Relaxed structures: BaMgF4

Films of BaMgF4 with (010) faces were cut to different thicknesses. Each has the bulk's composition, and bare surfaces. The in-plane lattice was held at the bulk's, and all atoms relaxed.

BaMgF4 (Cmcm), relaxed in r2SCAN+SOC:
{"group": "Cmcm", "cell": {"a": 4.153, "b": 14.27, "c": 5.75}, "sites": [["Ba", "4c", 0, 0.3562, 0.75], ["F", "4a", 0, 0, 0], ["F", "4c", 0, 0.4154, 0.25], ["F", "8f", 0, 0.1868, 0.5114], ["Mg", "4c", 0, 0.0914, 0.75]]}

The (010) surface of BaMgF4 (Cmcm), 7.2 Å film, relaxed in HSE06:
12
Lattice="5.7574 0 0 0 4.1676 0 0 0 18.3759" pbc="T T F"
F 2.914 2.084 6.567
F 5.722 2.084 6.567
Ba 4.318 0 7.331
Mg 1.439 2.084 7.79
F 1.439 0 8.002
F 0 2.084 9.188
F 2.879 2.084 9.188
F 4.318 0 10.374
Mg 4.318 2.084 10.585
Ba 1.439 0 11.045
F 0.035 2.084 11.809
F 2.843 2.084 11.809

The (010) surface of BaMgF4 (Cmcm), 7.2 Å film, relaxed in PBEsol:
12
Lattice="5.7182 0 0 0 4.1443 0 0 0 18.3759" pbc="T T F"
F 2.916 2.072 6.575
F 5.661 2.072 6.575
Ba 4.289 0 7.382
Mg 1.43 2.072 7.784
F 1.43 0 8.015
F 0 2.072 9.188
F 2.859 2.072 9.188
F 4.289 0 10.36
Mg 4.289 2.072 10.592
Ba 1.43 0 10.994
F 0.057 2.072 11.801
F 2.802 2.072 11.801

The (010) surface of BaMgF4 (Cmcm), 7.2 Å film, relaxed in r2SCAN:
12
Lattice="5.7517 0 0 0 4.154 0 0 0 18.3759" pbc="T T F"
F 2.912 2.077 6.577
F 5.715 2.077 6.577
Ba 4.314 0 7.376
Mg 1.438 2.077 7.791
F 1.438 0 8.023
F 0 2.077 9.188
F 2.876 2.077 9.188
F 4.314 0 10.353
Mg 4.314 2.077 10.585
Ba 1.438 0 11
F 0.037 2.077 11.799
F 2.839 2.077 11.799

The (010) surface of BaMgF4 (Cmcm), 7.2 Å film, relaxed in r2SCAN+SOC:
12
Lattice="5.7515 0 0 0 4.1565 0 0 0 18.3759" pbc="T T F"
F 2.913 2.078 6.577
F 5.715 2.078 6.577
Ba 4.314 0 7.374
Mg 1.438 2.078 7.791
F 1.438 0 8.022
F 0 2.078 9.188
F 2.876 2.078 9.188
F 4.314 0 10.354
Mg 4.314 2.078 10.585
Ba 1.438 0 11.002
F 0.037 2.078 11.799
F 2.839 2.078 11.799

The (010) surface of BaMgF4 (Cmcm), 14.4 Å film, relaxed in HSE06:
24
Lattice="5.7574 0 0 0 4.1676 0 0 0 25.5596" pbc="T T F"
F 2.92 2.084 6.547
F 5.717 2.084 6.547
Ba 4.318 0 7.276
Mg 1.439 2.084 7.773
F 1.439 0 7.923
F 0.02 2.084 9.183
F 2.858 2.084 9.183
F 4.318 0 10.355
Mg 4.318 2.084 10.47
Ba 1.439 0 11.27
F 2.952 2.084 11.85
F 5.684 2.084 11.85
F 0.074 0 13.71
F 2.805 0 13.71
Ba 4.318 2.084 14.29
Mg 1.439 0 15.089
F 1.439 2.084 15.204
F 2.899 0 16.377
F 5.737 0 16.377
F 4.318 2.084 17.637
Mg 4.318 0 17.787
Ba 1.439 2.084 18.283
F 0.041 0 19.013
F 2.838 0 19.013

The (010) surface of BaMgF4 (Cmcm), 14.4 Å film, relaxed in PBEsol:
24
Lattice="5.7182 0 0 0 4.1443 0 0 0 25.5596" pbc="T T F"
F 2.923 2.072 6.607
F 5.655 2.072 6.607
Ba 4.289 0 7.38
Mg 1.43 2.072 7.816
F 1.43 0 7.983
F 0.026 2.072 9.237
F 2.833 2.072 9.237
F 4.289 0 10.391
Mg 4.289 2.072 10.526
Ba 1.43 0 11.268
F 2.915 2.072 11.895
F 5.662 2.072 11.895
F 0.056 0 13.665
F 2.803 0 13.665
Ba 4.289 2.072 14.292
Mg 1.43 0 15.034
F 1.43 2.072 15.169
F 2.885 0 16.323
F 5.692 0 16.323
F 4.289 2.072 17.577
Mg 4.289 0 17.743
Ba 1.43 2.072 18.18
F 0.064 0 18.952
F 2.796 0 18.952

The (010) surface of BaMgF4 (Cmcm), 14.4 Å film, relaxed in r2SCAN:
24
Lattice="5.7517 0 0 0 4.154 0 0 0 25.5596" pbc="T T F"
F 2.916 2.077 6.619
F 5.711 2.077 6.619
Ba 4.314 0 7.389
Mg 1.438 2.077 7.835
F 1.438 0 8.021
F 0.021 2.077 9.242
F 2.854 2.077 9.242
F 4.314 0 10.384
Mg 4.314 2.077 10.533
Ba 1.438 0 11.243
F 2.945 2.077 11.891
F 5.683 2.077 11.891
F 0.069 0 13.669
F 2.807 0 13.669
Ba 4.314 2.077 14.317
Mg 1.438 0 15.026
F 1.438 2.077 15.175
F 2.897 0 16.317
F 5.73 0 16.317
F 4.314 2.077 17.538
Mg 4.314 0 17.724
Ba 1.438 2.077 18.171
F 0.04 0 18.941
F 2.836 0 18.941

The (010) surface of BaMgF4 (Cmcm), 14.4 Å film, relaxed in r2SCAN+SOC:
24
Lattice="5.7515 0 0 0 4.1565 0 0 0 25.5596" pbc="T T F"
F 2.917 2.078 6.621
F 5.71 2.078 6.621
Ba 4.314 0 7.391
Mg 1.438 2.078 7.837
F 1.438 0 8.023
F 0.022 2.078 9.244
F 2.854 2.078 9.244
F 4.314 0 10.384
Mg 4.314 2.078 10.535
Ba 1.438 0 11.242
F 2.944 2.078 11.891
F 5.683 2.078 11.891
F 0.068 0 13.668
F 2.808 0 13.668
Ba 4.314 2.078 14.318
Mg 1.438 0 15.025
F 1.438 2.078 15.176
F 2.898 0 16.315
F 5.73 0 16.315
F 4.314 2.078 17.537
Mg 4.314 0 17.723
Ba 1.438 2.078 18.168
F 0.041 0 18.938
F 2.834 0 18.938

The (010) surface of BaMgF4 (Cmcm), 21.6 Å film, relaxed in HSE06:
36
Lattice="5.7574 0 0 0 4.1676 0 0 0 32.7433" pbc="T T F"
F 2.919 2.084 6.542
F 5.717 2.084 6.542
Ba 4.318 0 7.269
Mg 1.439 2.084 7.767
F 1.439 0 7.919
F 0.02 2.084 9.175
F 2.859 2.084 9.175
F 4.318 0 10.349
Mg 4.318 2.084 10.458
Ba 1.439 0 11.265
F 2.953 2.084 11.837
F 5.683 2.084 11.837
F 0.067 0 13.694
F 2.811 0 13.694
Ba 4.318 2.084 14.251
Mg 1.439 0 15.07
F 1.439 2.084 15.131
F 0 0 16.372
F 2.879 0 16.372
F 4.318 2.084 17.612
Mg 4.318 0 17.673
Ba 1.439 2.084 18.492
F 2.946 0 19.05
F 5.69 0 19.05
F 0.074 2.084 20.906
F 2.804 2.084 20.906
Ba 4.318 0 21.478
Mg 1.439 2.084 22.285
F 1.439 0 22.394
F 2.899 2.084 23.569
F 5.737 2.084 23.569
F 4.318 0 24.825
Mg 4.318 2.084 24.976
Ba 1.439 0 25.474
F 0.041 2.084 26.202
F 2.838 2.084 26.202

The (010) surface of BaMgF4 (Cmcm), 21.6 Å film, relaxed in PBEsol:
36
Lattice="5.7182 0 0 0 4.1443 0 0 0 32.7433" pbc="T T F"
F 2.922 2.072 6.61
F 5.655 2.072 6.61
Ba 4.289 0 7.381
Mg 1.43 2.072 7.82
F 1.43 0 7.984
F 0.026 2.072 9.241
F 2.833 2.072 9.241
F 4.289 0 10.401
Mg 4.289 2.072 10.527
Ba 1.43 0 11.29
F 2.917 2.072 11.9
F 5.66 2.072 11.9
F 0.051 0 13.687
F 2.808 0 13.687
Ba 4.289 2.072 14.28
Mg 1.43 0 15.06
F 1.43 2.072 15.126
F 0 0 16.372
F 2.859 0 16.372
F 4.289 2.072 17.617
Mg 4.289 0 17.683
Ba 1.43 2.072 18.463
F 2.91 0 19.056
F 5.668 0 19.056
F 0.058 2.072 20.843
F 2.801 2.072 20.843
Ba 4.289 0 21.453
Mg 1.43 2.072 22.217
F 1.43 0 22.342
F 2.885 2.072 23.503
F 5.692 2.072 23.503
F 4.289 0 24.759
Mg 4.289 2.072 24.923
Ba 1.43 0 25.362
F 0.063 2.072 26.133
F 2.796 2.072 26.133

The (010) surface of BaMgF4 (Cmcm), 21.6 Å film, relaxed in r2SCAN:
36
Lattice="5.7517 0 0 0 4.154 0 0 0 32.7433" pbc="T T F"
F 2.916 2.077 6.642
F 5.711 2.077 6.642
Ba 4.314 0 7.413
Mg 1.438 2.077 7.859
F 1.438 0 8.044
F 0.022 2.077 9.266
F 2.854 2.077 9.266
F 4.314 0 10.409
Mg 4.314 2.077 10.555
Ba 1.438 0 11.276
F 2.946 2.077 11.915
F 5.681 2.077 11.915
F 0.065 0 13.706
F 2.811 0 13.706
Ba 4.314 2.077 14.331
Mg 1.438 0 15.065
F 1.438 2.077 15.17
F 0 0 16.372
F 2.876 0 16.372
F 4.314 2.077 17.573
Mg 4.314 0 17.678
Ba 1.438 2.077 18.412
F 2.941 0 19.038
F 5.687 0 19.038
F 0.071 2.077 20.828
F 2.805 2.077 20.828
Ba 4.314 0 21.467
Mg 1.438 2.077 22.188
F 1.438 0 22.334
F 2.897 2.077 23.477
F 5.73 2.077 23.477
F 4.314 0 24.699
Mg 4.314 2.077 24.884
Ba 1.438 0 25.331
F 0.04 2.077 26.101
F 2.835 2.077 26.101

The (010) surface of BaMgF4 (Cmcm), 21.6 Å film, relaxed in r2SCAN+SOC:
36
Lattice="5.7515 0 0 0 4.1565 0 0 0 32.7433" pbc="T T F"
F 2.917 2.078 6.631
F 5.711 2.078 6.631
Ba 4.314 0 7.401
Mg 1.438 2.078 7.847
F 1.438 0 8.031
F 0.022 2.078 9.255
F 2.854 2.078 9.255
F 4.314 0 10.398
Mg 4.314 2.078 10.543
Ba 1.438 0 11.268
F 2.947 2.078 11.905
F 5.68 2.078 11.905
F 0.065 0 13.702
F 2.811 0 13.702
Ba 4.314 2.078 14.325
Mg 1.438 0 15.064
F 1.438 2.078 15.166
F 0 0 16.372
F 2.876 0 16.372
F 4.314 2.078 17.578
Mg 4.314 0 17.679
Ba 1.438 2.078 18.418
F 2.941 0 19.041
F 5.686 0 19.041
F 0.071 2.078 20.838
F 2.805 2.078 20.838
Ba 4.314 0 21.475
Mg 1.438 2.078 22.2
F 1.438 0 22.345
F 2.898 2.078 23.488
F 5.73 2.078 23.488
F 4.314 0 24.712
Mg 4.314 2.078 24.896
Ba 1.438 0 25.342
F 0.041 2.078 26.113
F 2.835 2.078 26.113
